Relaxed structures: Hf4SeS

In Hf4SeS, one Hf atom in 16 (3-fold site) was replaced by Ti, Zr or Mo. All runs used one cell of 24 atoms, in which the atoms and the lattice relaxed.

Hf4SeS (P-6m2), relaxed in MS1 (VASP):
{"group": "P-6m2", "cell": {"a": 3.39, "c": 11.959}, "sites": [["Hf", "2g", 0, 0, 0.3524], ["Hf", "2i", "2/3", "1/3", 0.1594], ["S", "1d", "1/3", "2/3", 0.5], ["Se", "1c", "1/3", "2/3", 0]]}

Hf4SeS (P-6m2), relaxed in r2SCAN+SOC (our DFT code):
{"group": "P-6m2", "cell": {"a": 3.407, "c": 11.974}, "sites": [["Hf", "2g", 0, 0, 0.353], ["Hf", "2i", "2/3", "1/3", 0.1591], ["S", "1d", "1/3", "2/3", 0.5], ["Se", "1c", "1/3", "2/3", 0]]}

Hf4SeS (P-6m2), relaxed in HSEsol (our DFT code):
{"group": "P-6m2", "cell": {"a": 3.378, "c": 11.911}, "sites": [["Hf", "2g", 0, 0, 0.3537], ["Hf", "2h", "1/3", "2/3", 0.1585], ["S", "1f", "2/3", "1/3", 0.5], ["Se", "1e", "2/3", "1/3", 0]]}

Ti substituting for Hf (3-fold site) in Hf4SeS (P-6m2), 1 in 16, relaxed in r2SCAN (our DFT code):
{"group": "P3m1", "cell": {"a": 6.801, "c": 11.938}, "sites": [["Hf", "1a", 0, 0, 0.6462], ["Hf", "1b", "1/3", "2/3", 0.1585], ["Hf", "1b", "1/3", "2/3", 0.8404], ["Hf", "3d", 0.0009, 0.5005, 0.6457], ["Hf", "3d", 0.0017, 0.5008, 0.3533], ["Hf", "3d", 0.3287, 0.1643, 0.1618], ["Hf", "3d", 0.3345, 0.1672, 0.8408], ["S", "1c", "2/3", "1/3", 0.4998], ["S", "3d", 0.1646, 0.3291, 0.4974], ["Se", "1c", "2/3", "1/3", 0.0026], ["Se", "3d", 0.1663, 0.3326, 0.0003], ["Ti", "1a", 0, 0, 0.3546]]}

Ti substituting for Hf (3-fold site) in Hf4SeS (P-6m2), 1 in 16, relaxed in PBEsol (our DFT code):
{"group": "P3m1", "cell": {"a": 6.723, "c": 11.871}, "sites": [["Hf", "1a", 0, 0, 0.6456], ["Hf", "1b", "1/3", "2/3", 0.1584], ["Hf", "1b", "1/3", "2/3", 0.8405], ["Hf", "3d", 0.0011, 0.5006, 0.6446], ["Hf", "3d", 0.0016, 0.5008, 0.3542], ["Hf", "3d", 0.3282, 0.1641, 0.1619], ["Hf", "3d", 0.3348, 0.1674, 0.8408], ["S", "1c", "2/3", "1/3", 0.4998], ["S", "3d", 0.164, 0.328, 0.497], ["Se", "1c", "2/3", "1/3", 0.003], ["Se", "3d", 0.1663, 0.3326, 0.0002], ["Ti", "1a", 0, 0, 0.3563]]}

Ti substituting for Hf (3-fold site) in Hf4SeS (P-6m2), 1 in 16, relaxed in MS1 (VASP):
{"group": "P3m1", "cell": {"a": 6.763, "c": 11.912}, "sites": [["Hf", "1a", 0, 0, 0.6469], ["Hf", "1b", "1/3", "2/3", 0.159], ["Hf", "1b", "1/3", "2/3", 0.8404], ["Hf", "3d", 0.0009, 0.5005, 0.6464], ["Hf", "3d", 0.0015, 0.5008, 0.3528], ["Hf", "3d", 0.3292, 0.1646, 0.1616], ["Hf", "3d", 0.3343, 0.1672, 0.8406], ["S", "1c", "2/3", "1/3", 0.4999], ["S", "3d", 0.1648, 0.3296, 0.4976], ["Se", "1c", "2/3", "1/3", 0.0023], ["Se", "3d", 0.1664, 0.3327, 0.0003], ["Ti", "1a", 0, 0, 0.3533]]}

Ti substituting for Hf (3-fold site) in Hf4SeS (P-6m2), 1 in 16, relaxed in r2SCAN+SOC (our DFT code):
{"group": "P3m1", "cell": {"a": 6.797, "c": 11.924}, "sites": [["Hf", "1a", 0, 0, 0.6462], ["Hf", "1b", "1/3", "2/3", 0.1585], ["Hf", "1b", "1/3", "2/3", 0.8406], ["Hf", "3d", 0.0009, 0.5004, 0.6457], ["Hf", "3d", 0.0016, 0.5008, 0.3534], ["Hf", "3d", 0.3288, 0.1644, 0.1617], ["Hf", "3d", 0.3344, 0.1672, 0.8408], ["S", "1c", "2/3", "1/3", 0.4998], ["S", "3d", 0.1646, 0.3292, 0.4974], ["Se", "1c", "2/3", "1/3", 0.0025], ["Se", "3d", 0.1663, 0.3326, 0.0003], ["Ti", "1a", 0, 0, 0.3544]]}

Ti substituting for Hf (3-fold site) in Hf4SeS (P-6m2), 1 in 16, relaxed in HSEsol (our DFT code):
{"group": "P3m1", "cell": {"a": 6.735, "c": 11.857}, "sites": [["Hf", "1a", 0, 0, 0.6456], ["Hf", "1b", "1/3", "2/3", 0.1578], ["Hf", "1b", "1/3", "2/3", 0.8411], ["Hf", "3d", 0.0009, 0.5005, 0.6449], ["Hf", "3d", 0.0017, 0.5009, 0.354], ["Hf", "3d", 0.3284, 0.1642, 0.1614], ["Hf", "3d", 0.3345, 0.1673, 0.8415], ["S", "1c", "2/3", "1/3", 0.4998], ["S", "3d", 0.1641, 0.3282, 0.497], ["Se", "1c", "2/3", "1/3", 0.0026], ["Se", "3d", 0.1662, 0.3325, 0.0004], ["Ti", "1a", 0, 0, 0.3556]]}

Ti substituting for Hf (3-fold site) in Hf4SeS (P-6m2), 1 in 16, relaxed in HSE06 (our DFT code):
{"group": "P3m1", "cell": {"a": 6.793, "c": 11.949}, "sites": [["Hf", "1a", 0, 0, 0.6459], ["Hf", "1b", "1/3", "2/3", 0.158], ["Hf", "1b", "1/3", "2/3", 0.841], ["Hf", "3d", 0.0009, 0.5005, 0.6453], ["Hf", "3d", 0.0017, 0.5009, 0.3537], ["Hf", "3d", 0.3285, 0.1643, 0.1615], ["Hf", "3d", 0.3344, 0.1672, 0.8413], ["S", "1c", "2/3", "1/3", 0.4998], ["S", "3d", 0.1642, 0.3285, 0.4971], ["Se", "1c", "2/3", "1/3", 0.0025], ["Se", "3d", 0.1663, 0.3325, 0.0004], ["Ti", "1a", 0, 0, 0.3548]]}

Zr substituting for Hf (3-fold site) in Hf4SeS (P-6m2), 1 in 16, relaxed in r2SCAN (our DFT code):
{"group": "P3m1", "cell": {"a": 6.827, "c": 11.999}, "sites": [["Hf", "1a", 0, 0, 0.6468], ["Hf", "1b", "1/3", "2/3", 0.1592], ["Hf", "1b", "1/3", "2/3", 0.8408], ["Hf", "3d", 0, 0.5, 0.353], ["Hf", "3d", 0.3331, 0.1666, 0.8407], ["Hf", "3d", 0.334, 0.167, 0.1585], ["Hf", "3d", 0.5, 0.0001, 0.6473], ["S", "1c", "2/3", "1/3", 0.4999], ["S", "3d", 0.1676, 0.3351, 0.5008], ["Se", "1c", "2/3", "1/3", 0.9996], ["Se", "3d", 0.1668, 0.3336, 0.9997], ["Zr", "1a", 0, 0, 0.3537]]}

Zr substituting for Hf (3-fold site) in Hf4SeS (P-6m2), 1 in 16, relaxed in PBEsol (our DFT code):
{"group": "P3m1", "cell": {"a": 6.749, "c": 11.931}, "sites": [["Hf", "1a", 0, 0, 0.6458], ["Hf", "1b", "1/3", "2/3", 0.1591], ["Hf", "1b", "1/3", "2/3", 0.8409], ["Hf", "3d", 0.0001, 0.5, 0.3541], ["Hf", "3d", 0.3331, 0.1666, 0.8407], ["Hf", "3d", 0.3339, 0.167, 0.1585], ["Hf", "3d", 0.5001, 0.0001, 0.6463], ["S", "1c", "2/3", "1/3", 0.4999], ["S", "3d", 0.1674, 0.3349, 0.5006], ["Se", "1c", "2/3", "1/3", 0.9996], ["Se", "3d", 0.1668, 0.3336, 0.9997], ["Zr", "1a", 0, 0, 0.3548]]}

Zr substituting for Hf (3-fold site) in Hf4SeS (P-6m2), 1 in 16, relaxed in MS1 (VASP):
{"group": "P3m1", "cell": {"a": 6.79, "c": 11.971}, "sites": [["Hf", "1a", 0, 0, 0.6474], ["Hf", "1b", "1/3", "2/3", 0.1594], ["Hf", "1b", "1/3", "2/3", 0.8407], ["Hf", "3d", 0.0001, 0.5, 0.3524], ["Hf", "3d", 0.333, 0.1665, 0.8405], ["Hf", "3d", 0.3344, 0.1672, 0.1585], ["Hf", "3d", 0.5001, 0.0002, 0.648], ["S", "1c", "2/3", "1/3", 0.4998], ["S", "3d", 0.1678, 0.3356, 0.501], ["Se", "1c", "2/3", "1/3", 0.9994], ["Se", "3d", 0.1668, 0.3337, 0.9997], ["Zr", "1a", 0, 0, 0.3532]]}

Zr substituting for Hf (3-fold site) in Hf4SeS (P-6m2), 1 in 16, relaxed in r2SCAN+SOC (our DFT code):
{"group": "P3m1", "cell": {"a": 6.824, "c": 11.984}, "sites": [["Hf", "1a", 0, 0, 0.6468], ["Hf", "1b", "1/3", "2/3", 0.1591], ["Hf", "1b", "1/3", "2/3", 0.8409], ["Hf", "3d", 0, 0.5, 0.3531], ["Hf", "3d", 0.3331, 0.1666, 0.8407], ["Hf", "3d", 0.334, 0.167, 0.1584], ["Hf", "3d", 0.5, 0.0001, 0.6473], ["S", "1c", "2/3", "1/3", 0.4999], ["S", "3d", 0.1676, 0.3351, 0.5009], ["Se", "1c", "2/3", "1/3", 0.9996], ["Se", "3d", 0.1668, 0.3336, 0.9997], ["Zr", "1a", 0, 0, 0.3535]]}

Zr substituting for Hf (3-fold site) in Hf4SeS (P-6m2), 1 in 16, relaxed in HSEsol (our DFT code):
{"group": "P3m1", "cell": {"a": 6.762, "c": 11.917}, "sites": [["Hf", "1a", 0, 0, 0.646], ["Hf", "1b", "1/3", "2/3", 0.1584], ["Hf", "1b", "1/3", "2/3", 0.8415], ["Hf", "3d", 0.0001, 0.5, 0.3538], ["Hf", "3d", 0.3332, 0.1666, 0.8414], ["Hf", "3d", 0.3336, 0.1668, 0.158], ["Hf", "3d", 0.5, 0, 0.6465], ["S", "1c", "2/3", "1/3", 0.5], ["S", "3d", 0.1674, 0.3347, 0.5005], ["Se", "1c", "2/3", "1/3", 0.9998], ["Se", "3d", 0.1668, 0.3335, 0.9997], ["Zr", "1a", 0, 0, 0.3547]]}

Zr substituting for Hf (3-fold site) in Hf4SeS (P-6m2), 1 in 16, relaxed in HSE06 (our DFT code):
{"group": "P3m1", "cell": {"a": 6.82, "c": 12.008}, "sites": [["Hf", "1a", 0, 0, 0.6464], ["Hf", "1b", "1/3", "2/3", 0.1586], ["Hf", "1b", "1/3", "2/3", 0.8414], ["Hf", "3d", 0, 0.5, 0.6468], ["Hf", "3d", 0.0001, 0.5, 0.3534], ["Hf", "3d", 0.3332, 0.1666, 0.8412], ["Hf", "3d", 0.3335, 0.1668, 0.1582], ["S", "1c", "2/3", "1/3", 0.5], ["S", "3d", 0.1673, 0.3347, 0.5005], ["Se", "1c", "2/3", "1/3", 0.9999], ["Se", "3d", 0.1668, 0.3335, 0.9997], ["Zr", "1a", 0, 0, 0.3544]]}

Mo substituting for Hf (3-fold site) in Hf4SeS (P-6m2), 1 in 16, relaxed in r2SCAN (our DFT code):
{"group": "P3m1", "cell": {"a": 6.777, "c": 11.944}, "sites": [["Hf", "1a", 0, 0, 0.6471], ["Hf", "1b", "1/3", "2/3", 0.1554], ["Hf", "1b", "1/3", "2/3", 0.8394], ["Hf", "3d", 0.0002, 0.5001, 0.6452], ["Hf", "3d", 0.0061, 0.503, 0.3536], ["Hf", "3d", 0.3234, 0.1617, 0.1624], ["Hf", "3d", 0.3357, 0.1678, 0.841], ["Mo", "1a", 0, 0, 0.3601], ["S", "1c", "2/3", "1/3", 0.5001], ["S", "3d", 0.1638, 0.3276, 0.4957], ["Se", "1c", "2/3", "1/3", 0.0036], ["Se", "3d", 0.166, 0.3321, 0.0001]]}

Mo substituting for Hf (3-fold site) in Hf4SeS (P-6m2), 1 in 16, relaxed in PBEsol (our DFT code):
{"group": "P3m1", "cell": {"a": 6.693, "c": 11.901}, "sites": [["Hf", "1a", 0, 0, 0.6467], ["Hf", "1b", "1/3", "2/3", 0.1555], ["Hf", "1b", "1/3", "2/3", 0.8396], ["Hf", "3d", 0.0005, 0.5002, 0.6442], ["Hf", "3d", 0.0054, 0.5027, 0.3547], ["Hf", "3d", 0.3238, 0.1619, 0.1623], ["Hf", "3d", 0.3359, 0.168, 0.8411], ["Mo", "1a", 0, 0, 0.3609], ["S", "1c", "2/3", "1/3", 0.5001], ["S", "3d", 0.1631, 0.3263, 0.4954], ["Se", "1c", "2/3", "1/3", 0.0038], ["Se", "3d", 0.1661, 0.3321, 0.0001]]}

Mo substituting for Hf (3-fold site) in Hf4SeS (P-6m2), 1 in 16, relaxed in MS1 (VASP):
{"group": "P3m1", "cell": {"a": 6.735, "c": 11.923}, "sites": [["Hf", "1a", 0, 0, 0.6478], ["Hf", "1b", "1/3", "2/3", 0.1555], ["Hf", "1b", "1/3", "2/3", 0.8392], ["Hf", "3d", 0.0002, 0.5001, 0.6458], ["Hf", "3d", 0.0057, 0.5028, 0.3533], ["Hf", "3d", 0.3234, 0.1617, 0.1624], ["Hf", "3d", 0.3357, 0.1679, 0.8408], ["Mo", "1a", 0, 0, 0.3596], ["S", "1c", "2/3", "1/3", 0.5001], ["S", "3d", 0.1637, 0.3275, 0.4956], ["Se", "1c", "2/3", "1/3", 0.0036], ["Se", "3d", 0.1661, 0.3321, 0.0001]]}

Mo substituting for Hf (3-fold site) in Hf4SeS (P-6m2), 1 in 16, relaxed in r2SCAN+SOC (our DFT code):
{"group": "P3m1", "cell": {"a": 6.775, "c": 11.93}, "sites": [["Hf", "1a", 0, 0, 0.6468], ["Hf", "1b", "1/3", "2/3", 0.1557], ["Hf", "1b", "1/3", "2/3", 0.8397], ["Hf", "3d", 0.0003, 0.5002, 0.6452], ["Hf", "3d", 0.0059, 0.5029, 0.3538], ["Hf", "3d", 0.3239, 0.162, 0.1624], ["Hf", "3d", 0.3355, 0.1678, 0.8411], ["Mo", "1a", 0, 0, 0.3584], ["S", "1c", "2/3", "1/3", 0.5], ["S", "3d", 0.1638, 0.3276, 0.4958], ["Se", "1c", "2/3", "1/3", 0.0036], ["Se", "3d", 0.166, 0.3321, 0.0002]]}

Mo substituting for Hf (3-fold site) in Hf4SeS (P-6m2), 1 in 16, relaxed in HSE06 (our DFT code):
{"group": "P3m1", "cell": {"a": 6.771, "c": 11.955}, "sites": [["Hf", "1a", 0, 0, 0.6465], ["Hf", "1b", "1/3", "2/3", 0.154], ["Hf", "1b", "1/3", "2/3", 0.8396], ["Hf", "3d", 0.0001, 0.5001, 0.6446], ["Hf", "3d", 0.0064, 0.5032, 0.354], ["Hf", "3d", 0.3227, 0.1614, 0.1617], ["Hf", "3d", 0.3358, 0.1679, 0.8413], ["Mo", "1a", 0, 0, 0.3656], ["S", "1c", "2/3", "1/3", 0.5], ["S", "3d", 0.1634, 0.3268, 0.4956], ["Se", "1c", "2/3", "1/3", 0.0035], ["Se", "3d", 0.1659, 0.3317, 0.9997]]}
